Relaxed structures: Hf3TaO

A uniaxial stress strained Hf3TaO along [110]. Positive strain is tensile. Indices refer to the conventional cell of the ordered crystal (Pm-3m). The atoms and the rest of the lattice relaxed, so that the only stress is the imposed one.

Hf3TaO (Pm-3m), relaxed in AM05 (VASP):
{"group": "Pm-3m", "cell": {"a": 4.389}, "sites": [["Hf", "3c", 0, 0.5, 0.5], ["O", "1b", 0.5, 0.5, 0.5], ["Ta", "1a", 0, 0, 0]]}

Hf3TaO (Pm-3m), relaxed in OFR2 (VASP):
{"group": "Pm-3m", "cell": {"a": 4.401}, "sites": [["Hf", "3c", 0, 0.5, 0.5], ["O", "1b", 0.5, 0.5, 0.5], ["Ta", "1a", 0, 0, 0]]}

Hf3TaO (Pm-3m), relaxed in r2SCAN+SOC (our DFT code):
{"group": "Pm-3m", "cell": {"a": 4.433}, "sites": [["Hf", "3c", 0, 0.5, 0.5], ["O", "1b", 0.5, 0.5, 0.5], ["Ta", "1a", 0, 0, 0]]}

Hf3TaO (Pm-3m), relaxed in HISS+SOC (our DFT code):
{"group": "Pm-3m", "cell": {"a": 4.435}, "sites": [["Hf", "3c", 0, 0.5, 0.5], ["O", "1b", 0.5, 0.5, 0.5], ["Ta", "1a", 0, 0, 0]]}

Hf3TaO (Pm-3m), relaxed in LDA (SIESTA):
{"group": "Pm-3m", "cell": {"a": 4.346}, "sites": [["Hf", "3c", 0, 0.5, 0.5], ["O", "1b", 0.5, 0.5, 0.5], ["Ta", "1a", 0, 0, 0]]}

Hf3TaO (Pm-3m), +1.5% uniaxial strain along [110], relaxed in r2SCAN (our DFT code):
{"group": "Cmmm", "cell": {"a": 6.273, "b": 6.367, "c": 4.4}, "sites": [["Hf", "2b", 0, 0.5, 0], ["Hf", "4f", 0.25, 0.25, 0.5], ["O", "2c", 0, 0.5, 0.5], ["Ta", "2a", 0, 0, 0]]}

Hf3TaO (Pm-3m), +1.5% uniaxial strain along [110], relaxed in PBEsol (our DFT code):
{"group": "Cmmm", "cell": {"a": 6.219, "b": 6.317, "c": 4.367}, "sites": [["Hf", "2b", 0, 0.5, 0], ["Hf", "4f", 0.25, 0.25, 0.5], ["O", "2c", 0, 0.5, 0.5], ["Ta", "2a", 0, 0, 0]]}

Hf3TaO (Pm-3m), +1.5% uniaxial strain along [110], relaxed in OFR2 (VASP):
{"group": "Cmmm", "cell": {"a": 6.221, "b": 6.317, "c": 4.367}, "sites": [["Hf", "2b", 0, 0.5, 0], ["Hf", "4f", 0.25, 0.25, 0.5], ["O", "2c", 0, 0.5, 0.5], ["Ta", "2a", 0, 0, 0]]}

Hf3TaO (Pm-3m), +1.5% uniaxial strain along [110], relaxed in r2SCAN+SOC (our DFT code):
{"group": "Cmmm", "cell": {"a": 6.27, "b": 6.364, "c": 4.398}, "sites": [["Hf", "2b", 0, 0.5, 0], ["Hf", "4f", 0.25, 0.25, 0.5], ["O", "2c", 0, 0.5, 0.5], ["Ta", "2a", 0, 0, 0]]}

Hf3TaO (Pm-3m), +1.5% uniaxial strain along [110], relaxed in HISS+SOC (our DFT code):
{"group": "Cmmm", "cell": {"a": 6.275, "b": 6.366, "c": 4.403}, "sites": [["Hf", "2b", 0, 0.5, 0], ["Hf", "4f", 0.25, 0.25, 0.5], ["O", "2c", 0, 0.5, 0.5], ["Ta", "2a", 0, 0, 0]]}

Hf3TaO (Pm-3m), +1.5% uniaxial strain along [110], relaxed in HSE06 (our DFT code):
{"group": "Cmmm", "cell": {"a": 6.282, "b": 6.376, "c": 4.411}, "sites": [["Hf", "2b", 0, 0.5, 0], ["Hf", "4f", 0.25, 0.25, 0.5], ["O", "2c", 0, 0.5, 0.5], ["Ta", "2a", 0, 0, 0]]}

Hf3TaO (Pm-3m), +3% uniaxial strain along [110], relaxed in r2SCAN (our DFT code):
{"group": "Cmmm", "cell": {"a": 6.273, "b": 6.461, "c": 4.365}, "sites": [["Hf", "2b", 0, 0.5, 0], ["Hf", "4f", 0.25, 0.25, 0.5], ["O", "2c", 0, 0.5, 0.5], ["Ta", "2a", 0, 0, 0]]}

Hf3TaO (Pm-3m), +3% uniaxial strain along [110], relaxed in PBEsol (our DFT code):
{"group": "Cmmm", "cell": {"a": 6.213, "b": 6.411, "c": 4.335}, "sites": [["Hf", "2b", 0, 0.5, 0], ["Hf", "4f", 0.25, 0.25, 0.5], ["O", "2c", 0, 0.5, 0.5], ["Ta", "2a", 0, 0, 0]]}

Hf3TaO (Pm-3m), +3% uniaxial strain along [110], relaxed in OFR2 (VASP):
{"group": "Cmmm", "cell": {"a": 6.218, "b": 6.41, "c": 4.334}, "sites": [["Hf", "2b", 0, 0.5, 0], ["Hf", "4f", 0.25, 0.25, 0.5], ["O", "2c", 0, 0.5, 0.5], ["Ta", "2a", 0, 0, 0]]}

Hf3TaO (Pm-3m), +3% uniaxial strain along [110], relaxed in r2SCAN+SOC (our DFT code):
{"group": "Cmmm", "cell": {"a": 6.27, "b": 6.458, "c": 4.364}, "sites": [["Hf", "2b", 0, 0.5, 0], ["Hf", "4f", 0.25, 0.25, 0.5], ["O", "2c", 0, 0.5, 0.5], ["Ta", "2a", 0, 0, 0]]}

Hf3TaO (Pm-3m), +3% uniaxial strain along [110], relaxed in HISS+SOC (our DFT code):
{"group": "Cmmm", "cell": {"a": 6.282, "b": 6.46, "c": 4.369}, "sites": [["Hf", "2b", 0, 0.5, 0], ["Hf", "4f", 0.25, 0.25, 0.5], ["O", "2c", 0, 0.5, 0.5], ["Ta", "2a", 0, 0, 0]]}

Hf3TaO (Pm-3m), +3% uniaxial strain along [110], relaxed in HSE06 (our DFT code):
{"group": "Cmmm", "cell": {"a": 6.284, "b": 6.47, "c": 4.379}, "sites": [["Hf", "2b", 0, 0.5, 0], ["Hf", "4f", 0.25, 0.25, 0.5], ["O", "2c", 0, 0.5, 0.5], ["Ta", "2a", 0, 0, 0]]}

Hf3TaO (Pm-3m), +4.5% uniaxial strain along [110], relaxed in r2SCAN (our DFT code):
{"group": "Cmmm", "cell": {"a": 6.27, "b": 6.555, "c": 4.334}, "sites": [["Hf", "2b", 0, 0.5, 0], ["Hf", "4f", 0.25, 0.25, 0.5], ["O", "2c", 0, 0.5, 0.5], ["Ta", "2a", 0, 0, 0]]}

Hf3TaO (Pm-3m), +4.5% uniaxial strain along [110], relaxed in PBEsol (our DFT code):
{"group": "Cmmm", "cell": {"a": 6.203, "b": 6.504, "c": 4.305}, "sites": [["Hf", "2b", 0, 0.5, 0], ["Hf", "4f", 0.25, 0.25, 0.5], ["O", "2c", 0, 0.5, 0.5], ["Ta", "2a", 0, 0, 0]]}

Hf3TaO (Pm-3m), +4.5% uniaxial strain along [110], relaxed in AM05 (VASP):
{"group": "Cmmm", "cell": {"a": 6.189, "b": 6.486, "c": 4.292}, "sites": [["Hf", "2b", 0, 0.5, 0], ["Hf", "4f", 0.25, 0.25, 0.5], ["O", "2c", 0, 0.5, 0.5], ["Ta", "2a", 0, 0, 0]]}

Hf3TaO (Pm-3m), +4.5% uniaxial strain along [110], relaxed in OFR2 (VASP):
{"group": "Cmmm", "cell": {"a": 6.213, "b": 6.504, "c": 4.303}, "sites": [["Hf", "2b", 0, 0.5, 0], ["Hf", "4f", 0.25, 0.25, 0.5], ["O", "2c", 0, 0.5, 0.5], ["Ta", "2a", 0, 0, 0]]}

Hf3TaO (Pm-3m), +4.5% uniaxial strain along [110], relaxed in r2SCAN+SOC (our DFT code):
{"group": "Cmmm", "cell": {"a": 6.267, "b": 6.552, "c": 4.332}, "sites": [["Hf", "2b", 0, 0.5, 0], ["Hf", "4f", 0.25, 0.25, 0.5], ["O", "2c", 0, 0.5, 0.5], ["Ta", "2a", 0, 0, 0]]}

Hf3TaO (Pm-3m), +4.5% uniaxial strain along [110], relaxed in HISS+SOC (our DFT code):
{"group": "Cmmm", "cell": {"a": 6.292, "b": 6.554, "c": 4.336}, "sites": [["Hf", "2b", 0, 0.5, 0], ["Hf", "4f", 0.25, 0.25, 0.5], ["O", "2c", 0, 0.5, 0.5], ["Ta", "2a", 0, 0, 0]]}

Hf3TaO (Pm-3m), +4.5% uniaxial strain along [110], relaxed in HSE06 (our DFT code):
{"group": "Cmmm", "cell": {"a": 6.289, "b": 6.564, "c": 4.348}, "sites": [["Hf", "2b", 0, 0.5, 0], ["Hf", "4f", 0.25, 0.25, 0.5], ["O", "2c", 0, 0.5, 0.5], ["Ta", "2a", 0, 0, 0]]}

Hf3TaO (Pm-3m), +4.5% uniaxial strain along [110], relaxed in LDA (SIESTA):
{"group": "Cmmm", "cell": {"a": 6.11, "b": 6.422, "c": 4.252}, "sites": [["Hf", "2b", 0, 0.5, 0], ["Hf", "4f", 0.25, 0.25, 0.5], ["O", "2c", 0, 0.5, 0.5], ["Ta", "2a", 0, 0, 0]]}

Hf3TaO (Pm-3m), +4.5% uniaxial strain along [110], other dimensions held, relaxed in r2SCAN (our DFT code):
{"group": "Cmmm", "cell": {"a": 6.273, "b": 6.555, "c": 4.436}, "sites": [["Hf", "2b", 0, 0.5, 0], ["Hf", "4f", 0.25, 0.25, 0.5], ["O", "2c", 0, 0.5, 0.5], ["Ta", "2a", 0, 0, 0]]}

Hf3TaO (Pm-3m), +4.5% uniaxial strain along [110], other dimensions held, relaxed in PBEsol (our DFT code):
{"group": "Cmmm", "cell": {"a": 6.224, "b": 6.504, "c": 4.401}, "sites": [["Hf", "2b", 0, 0.5, 0], ["Hf", "4f", 0.25, 0.25, 0.5], ["O", "2c", 0, 0.5, 0.5], ["Ta", "2a", 0, 0, 0]]}

Hf3TaO (Pm-3m), +4.5% uniaxial strain along [110], other dimensions held, relaxed in OFR2 (VASP):
{"group": "Cmmm", "cell": {"a": 6.224, "b": 6.504, "c": 4.401}, "sites": [["Hf", "2b", 0, 0.5, 0], ["Hf", "4f", 0.25, 0.25, 0.5], ["O", "2c", 0, 0.5, 0.5], ["Ta", "2a", 0, 0, 0]]}

Hf3TaO (Pm-3m), +4.5% uniaxial strain along [110], other dimensions held, relaxed in r2SCAN+SOC (our DFT code):
{"group": "Cmmm", "cell": {"a": 6.27, "b": 6.552, "c": 4.433}, "sites": [["Hf", "2b", 0, 0.5, 0], ["Hf", "4f", 0.25, 0.25, 0.5], ["O", "2c", 0, 0.5, 0.5], ["Ta", "2a", 0, 0, 0]]}

Hf3TaO (Pm-3m), +4.5% uniaxial strain along [110], other dimensions held, relaxed in HISS+SOC (our DFT code):
{"group": "Cmmm", "cell": {"a": 6.272, "b": 6.554, "c": 4.435}, "sites": [["Hf", "2b", 0, 0.5, 0], ["Hf", "4f", 0.25, 0.25, 0.5], ["O", "2c", 0, 0.5, 0.5], ["Ta", "2a", 0, 0, 0]]}

Hf3TaO (Pm-3m), +4.5% uniaxial strain along [110], other dimensions held, relaxed in HSE06 (our DFT code):
{"group": "Cmmm", "cell": {"a": 6.282, "b": 6.564, "c": 4.442}, "sites": [["Hf", "2b", 0, 0.5, 0], ["Hf", "4f", 0.25, 0.25, 0.5], ["O", "2c", 0, 0.5, 0.5], ["Ta", "2a", 0, 0, 0]]}
